Relaxed structures: ScIrAu2

One point defect at a time was put into ScIrAu2: Sc vacancy; Au-on-Ir antisite; Ir-on-Au antisite. The perfect cell has 32 atoms. Its lattice was held, and the atoms relaxed.

A neutral Sc vacancy in ScIrAu2 (P4/mmm), 32-atom cell, relaxed in r2SCAN:
{"group": "I4/mmm", "cell": {"a": 11.238, "c": 8.41}, "sites": [["Au", "16k", 0.1257, 0.3743, 0.25], ["Au", "16m", 0.1232, 0.1232, 0.2399], ["Ir", "8i", 0, 0.253, 0], ["Ir", "8j", 0, 0.2479, 0.5], ["Sc", "2b", 0, 0, 0.5], ["Sc", "4c", 0, 0.5, 0], ["Sc", "8h", 0.2461, 0.2461, 0.5]]}

A neutral Sc vacancy in ScIrAu2 (P4/mmm), 32-atom cell, relaxed in PBEsol:
{"group": "I4/mmm", "cell": {"a": 11.163, "c": 8.337}, "sites": [["Au", "16k", 0.1256, 0.3744, 0.25], ["Au", "16m", 0.1232, 0.1232, 0.2411], ["Ir", "8i", 0, 0.2519, 0], ["Ir", "8j", 0, 0.2483, 0.5], ["Sc", "2b", 0, 0, 0.5], ["Sc", "4c", 0, 0.5, 0], ["Sc", "8h", 0.2468, 0.2468, 0.5]]}

A neutral Au-on-Ir antisite in ScIrAu2 (P4/mmm), 32-atom cell, relaxed in r2SCAN:
{"group": "I4/mmm", "cell": {"a": 11.238, "c": 8.41}, "sites": [["Au", "2a", 0, 0, 0], ["Au", "16k", 0.125, 0.375, 0.25], ["Au", "16m", 0.1258, 0.1258, 0.2519], ["Ir", "2b", 0, 0, 0.5], ["Ir", "4c", 0, 0.5, 0], ["Ir", "8h", 0.2474, 0.2474, 0], ["Sc", "8i", 0, 0.2583, 0], ["Sc", "8j", 0, 0.2503, 0.5]]}

A neutral Au-on-Ir antisite in ScIrAu2 (P4/mmm), 32-atom cell, relaxed in PBEsol:
{"group": "I4/mmm", "cell": {"a": 11.163, "c": 8.337}, "sites": [["Au", "2a", 0, 0, 0], ["Au", "16k", 0.125, 0.375, 0.25], ["Au", "16m", 0.1258, 0.1258, 0.2517], ["Ir", "2b", 0, 0, 0.5], ["Ir", "4c", 0, 0.5, 0], ["Ir", "8h", 0.2479, 0.2479, 0], ["Sc", "8i", 0, 0.2578, 0], ["Sc", "8j", 0, 0.2503, 0.5]]}

A neutral Ir-on-Au antisite in ScIrAu2 (P4/mmm), 32-atom cell, relaxed in r2SCAN:
{"group": "Fmmm", "cell": {"a": 8.41, "b": 15.893, "c": 15.893}, "sites": [["Au", "4a", 0, 0, 0], ["Au", "8c", 0, 0.25, 0.25], ["Au", "8h", 0, 0.2492, 0], ["Au", "8i", 0, 0, 0.2485], ["Au", "16m", 0, 0.1247, 0.3758], ["Au", "16m", 0, 0.1247, 0.1248], ["Ir", "4b", 0, 0, 0.5], ["Ir", "16k", 0.25, 0.1251, 0.25], ["Ir", "16o", 0.2487, 0.1246, 0.5], ["Sc", "16j", 0.25, 0.25, 0.1255], ["Sc", "16n", 0.2425, 0, 0.3784]]}

A neutral Ir-on-Au antisite in ScIrAu2 (P4/mmm), 32-atom cell, relaxed in PBEsol:
{"group": "Fmmm", "cell": {"a": 8.337, "b": 15.787, "c": 15.787}, "sites": [["Au", "4a", 0, 0, 0], ["Au", "8c", 0, 0.25, 0.25], ["Au", "8h", 0, 0.2492, 0], ["Au", "8i", 0, 0, 0.2487], ["Au", "16m", 0, 0.1247, 0.3757], ["Au", "16m", 0, 0.1247, 0.1248], ["Ir", "4b", 0, 0, 0.5], ["Ir", "16k", 0.25, 0.125, 0.25], ["Ir", "16o", 0.2488, 0.1246, 0.5], ["Sc", "16j", 0.25, 0.25, 0.1254], ["Sc", "16n", 0.243, 0, 0.3781]]}
